Relaxed structures: Ti2InC

In Ti2InC, every Ti atom was replaced by Nb or Hf. Each began in the structure of Ti2InC, and the atoms and the lattice relaxed within its symmetry.

Hf2InC (P63/mmc), held on the lattice of Ti2InC, relaxed in PBEsol:
{"group": "P6_3/mmc", "cell": {"a": 3.108, "c": 14.03}, "sites": [["C", "2a", 0, 0, 0], ["Hf", "4f", "1/3", "2/3", 0.0863], ["In", "2d", "1/3", "2/3", 0.75]]}

Hf2InC (P63/mmc), held on the lattice of Ti2InC, relaxed in r2SCAN:
{"group": "P6_3/mmc", "cell": {"a": 3.132, "c": 14.138}, "sites": [["C", "2a", 0, 0, 0], ["Hf", "4f", "1/3", "2/3", 0.0859], ["In", "2d", "1/3", "2/3", 0.75]]}
